Computed properties of Pb2NbTiO6 (R3m)

Pb2NbTiO6 was modelled from Pb2HfTiO6 (R3m; itself made from Pb2ZrTiO6 by substitution) by replacing Hf by Sn, then replacing Sn by Nb.

Method
We optimised the atoms and lattice with plane-wave r2SCAN in VASP, keeping the symmetry. For comparison we relaxed it with the machine-learned potential SevenNet-l3i5.

Computing times, on virtual CPUs of a shared Intel Xeon server
Method | k-points | One run
r2SCAN (VASP) | 7×7×7 | not given
r2SCAN (GPAW) | 7×7×7 | 5.5 min on 8 CPUs
r2SCAN+rVV10 (VASP) | 7×7×7 | not given
SevenNet-l3i5 | n/a | under 1 s on 1 CPU
One run is the wall time to compute the 10-atom cell from scratch, at fixed geometry with those k-points, plus any analysis of its bands, orbitals and charges, which differs between methods.

The density of states is a broadened average over interpolated bands, and can be 20% or more from the value at the Fermi level itself.

Properties
Property | Method and value
Formation energy (eV/atom) | r2SCAN gives −2.414, SevenNet-l3i5 gives −2.117
Volume per atom (Å³) | r2SCAN gives 12.86, SevenNet-l3i5 gives 13.29
Bulk modulus (GPa) | SevenNet-l3i5 gives 119
Density of states at E_F (states/eV per atom) | r2SCAN gives 0.26

It has no band gap in r2SCAN, and the states at the Fermi level are mainly Ti d and Nb d.

Stability
At 0 K, SevenNet-l3i5 finds it unstable, with imaginary vibration at the zone centre (down to 31i cm⁻¹).

Structure
data_Pb2NbTiO6
_symmetry_space_group_name_H-M 'R3m'
_symmetry_Int_Tables_number 160
_cell_length_a 5.658
_cell_length_b 5.658
_cell_length_c 13.919
_cell_angle_alpha 90
_cell_angle_beta 90
_cell_angle_gamma 120
loop_
_atom_site_label
_atom_site_fract_x
_atom_site_fract_y
_atom_site_fract_z
O1 0.1657 0.3314 0.0808
O2 0.0049 0.5024 0.2467
Ti1 0 0 0.4933
Nb1 0 0 0.9934
Pb1 0 0 0.2314
Pb2 0 0 0.7316